Relaxed structures: SrFeO3

In SrFeO3, a fraction x of the Fe atoms was replaced by Ru. Every composition used one cell of 10 atoms with 2 of these sites, and the atoms and the lattice relaxed.

SrFeO3 (Pm-3m), spin-polarized, relaxed in MS2 (VASP):
{"group": "Pm-3m", "cell": {"a": 3.813}, "sites": [["Fe", "1b", 0.5, 0.5, 0.5], ["O", "3c", 0, 0.5, 0.5], ["Sr", "1a", 0, 0, 0]]}

SrFeO3 (Pm-3m), spin-polarized, relaxed in r2SCAN-L (VASP):
{"group": "Pm-3m", "cell": {"a": 3.825}, "sites": [["Fe", "1b", 0.5, 0.5, 0.5], ["O", "3c", 0, 0.5, 0.5], ["Sr", "1a", 0, 0, 0]]}

SrFeO3 (Pm-3m), spin-polarized, relaxed in HISS (our DFT code):
{"group": "Pm-3m", "cell": {"a": 3.822}, "sites": [["Fe", "1b", 0.5, 0.5, 0.5], ["O", "3c", 0, 0.5, 0.5], ["Sr", "1a", 0, 0, 0]]}

SrFeO3 (Pm-3m), spin-polarized, relaxed in WC (SIESTA):
{"group": "Pm-3m", "cell": {"a": 3.804}, "sites": [["Fe", "1b", 0.5, 0.5, 0.5], ["O", "3c", 0, 0.5, 0.5], ["Sr", "1a", 0, 0, 0]]}

Sr2FeRuO6 (Fm-3m), spin-polarized, relaxed in r2SCAN (our DFT code):
{"group": "Fm-3m", "cell": {"a": 7.859}, "sites": [["Fe", "4b", 0, 0, 0.5], ["O", "24e", 0, 0, 0.2478], ["Ru", "4a", 0, 0, 0], ["Sr", "8c", 0.25, 0.25, 0.25]]}

Sr2FeRuO6 (Fm-3m), spin-polarized, relaxed in PBEsol (our DFT code) (doubtful):
{"group": "Fm-3m", "cell": {"a": 7.733}, "sites": [["Fe", "4b", 0, 0, 0.5], ["O", "24e", 0, 0, 0.2527], ["Ru", "4a", 0, 0, 0], ["Sr", "8c", 0.25, 0.25, 0.25]]}

Sr2FeRuO6 (Fm-3m), spin-polarized, relaxed in MS2 (VASP):
{"group": "Fm-3m", "cell": {"a": 7.851}, "sites": [["Fe", "4b", 0, 0, 0.5], ["O", "24e", 0, 0, 0.2486], ["Ru", "4a", 0, 0, 0], ["Sr", "8c", 0.25, 0.25, 0.25]]}

Sr2FeRuO6 (Fm-3m), spin-polarized, relaxed in r2SCAN-L (VASP):
{"group": "Fm-3m", "cell": {"a": 7.852}, "sites": [["Fe", "4b", 0, 0, 0.5], ["O", "24e", 0, 0, 0.2503], ["Ru", "4a", 0, 0, 0], ["Sr", "8c", 0.25, 0.25, 0.25]]}

Sr2FeRuO6 (Fm-3m), spin-polarized, relaxed in HISS (our DFT code):
{"group": "Fm-3m", "cell": {"a": 7.802}, "sites": [["Fe", "4b", 0, 0, 0.5], ["O", "24e", 0, 0, 0.2458], ["Ru", "4a", 0, 0, 0], ["Sr", "8c", 0.25, 0.25, 0.25]]}

Sr2FeRuO6 (Fm-3m), spin-polarized, relaxed in WC (SIESTA):
{"group": "Fm-3m", "cell": {"a": 7.787}, "sites": [["Fe", "4b", 0, 0, 0.5], ["O", "24e", 0, 0, 0.2514], ["Ru", "4a", 0, 0, 0], ["Sr", "8c", 0.25, 0.25, 0.25]]}

SrRuO3 (Pm-3m), spin-polarized, relaxed in r2SCAN (our DFT code):
{"group": "Pm-3m", "cell": {"a": 3.938}, "sites": [["O", "3c", 0, 0.5, 0.5], ["Ru", "1b", 0.5, 0.5, 0.5], ["Sr", "1a", 0, 0, 0]]}

SrRuO3 (Pm-3m), spin-polarized, relaxed in MS2 (VASP):
{"group": "Pm-3m", "cell": {"a": 3.94}, "sites": [["O", "3c", 0, 0.5, 0.5], ["Ru", "1b", 0.5, 0.5, 0.5], ["Sr", "1a", 0, 0, 0]]}

SrRuO3 (Pm-3m), spin-polarized, relaxed in r2SCAN-L (VASP):
{"group": "Pm-3m", "cell": {"a": 3.956}, "sites": [["O", "3c", 0, 0.5, 0.5], ["Ru", "1b", 0.5, 0.5, 0.5], ["Sr", "1a", 0, 0, 0]]}

SrRuO3 (Pm-3m), spin-polarized, relaxed in HSE06 (our DFT code):
{"group": "Pm-3m", "cell": {"a": 3.916}, "sites": [["O", "3c", 0, 0.5, 0.5], ["Ru", "1b", 0.5, 0.5, 0.5], ["Sr", "1a", 0, 0, 0]]}

SrRuO3 (Pm-3m), spin-polarized, relaxed in HISS (our DFT code):
{"group": "Pm-3m", "cell": {"a": 3.899}, "sites": [["O", "3c", 0, 0.5, 0.5], ["Ru", "1b", 0.5, 0.5, 0.5], ["Sr", "1a", 0, 0, 0]]}

SrRuO3 (Pm-3m), spin-polarized, relaxed in WC (SIESTA) (doubtful):
{"group": "Pm-3m", "cell": {"a": 3.928}, "sites": [["O", "3c", 0, 0.5, 0.5], ["Ru", "1b", 0.5, 0.5, 0.5], ["Sr", "1a", 0, 0, 0]]}
